Pt3NiO8 (R-3m)

The starting structure is a calculated one from the Alexandria database (agm006021694).

Structure relaxed by r2SCAN+rVV10 in our DFT code. Also run on that structure: the hybrid HSE06 (our DFT code) and SCAN (GPAW). Relaxed separately: rVV10 (our DFT code).

Computing times, on virtual CPUs of a shared AMD EPYC server
Method | k-points | One run
r2SCAN+rVV10 (our DFT code) | 5×5×5 | 38 s on 1 CPU
r2SCAN+rVV10 (VASP) | 5×5×5 | not given
rVV10 (our DFT code) | 5×5×5 | 19 s on 1 CPU
SCAN (GPAW) | 5×5×5 | not given
HISS (our DFT code) | 3×3×3 | 48 s on 1 CPU
HSE06 (our DFT code) | 3×3×3 | 42 s on 1 CPU
PBEsol+DMFT (w2dynamics) | 8×8×8 | not given
One run is the wall time to compute the 12-atom cell from scratch, at fixed geometry with those k-points, plus any analysis of its bands, orbitals and charges, which differs between methods. Semilocal runs correct the energies, forces and stresses of HISS (our DFT code) and HSE06 (our DFT code) for a coarse k-mesh, and a single run's time leaves them out. DMFT's k-points and times are for primitive cells, which can have fewer atoms, and one run covers its bands and all the iterations of its loop.

The properties listed below are for a state with no moment on Ni. Spin-orbit coupling is left out of the properties listed below, though the crystal holds Pt. The HSE06 k-mesh is coarse, which can put its gap about 0.05 eV off.

data_Pt3NiO8
_symmetry_space_group_name_H-M 'R-3m'
_symmetry_Int_Tables_number 166
_cell_length_a 6.069
_cell_length_b 6.069
_cell_length_c 12.783
_cell_angle_alpha 90
_cell_angle_beta 90
_cell_angle_gamma 120
loop_
_atom_site_label
_atom_site_fract_x
_atom_site_fract_y
_atom_site_fract_z
O1 0 0 0.2568
O2 0.1585 0.3171 0.0726
Ni1 0 0 0
Pt1 0 0.5 0

Ni has 6 O at 1.91 Å; Pt has 6 O at 2.01 to 2.02 Å.

Property | Method and value
Band gap (eV) | r2SCAN+rVV10 gives 0.83, HSE06 gives 1.89, rVV10 gives 0.51, SCAN gives 0.95
Formation energy (eV/atom) | r2SCAN+rVV10 gives −0.657, rVV10 gives −0.653
Volume per atom (Å³) | r2SCAN+rVV10 gives 11.33, rVV10 gives 11.88
Bulk modulus (GPa) | rVV10 gives 82
Harmonic-mean electron mass (m_e) | r2SCAN+rVV10 gives 2.319, HSE06 gives 2.046
Harmonic-mean hole mass (m_e) | HSE06 gives 1.88
Shear modulus (GPa) | rVV10 gives 43

In r2SCAN+rVV10 the gap is direct; the valence edge is mainly O p and Pt d; the conduction edge is mainly Ni d and O p. The hybrid HISS in our DFT code disagrees on the band gap, giving 2.42 eV. Dynamical mean-field theory (PBEsol+DMFT in w2dynamics; U = 8.9 eV and J = 0.93 eV on Ni d; a static U of 8 eV on O p) describes the paramagnet at 600 K. Such results depend on U and J, and some true Mott insulators stay metals. The paramagnet is a semimetal, or has a gap too narrow to survive at this temperature. It has no large unscreened d moment.

At 0 K, rVV10 finds no imaginary vibration at the zone centre.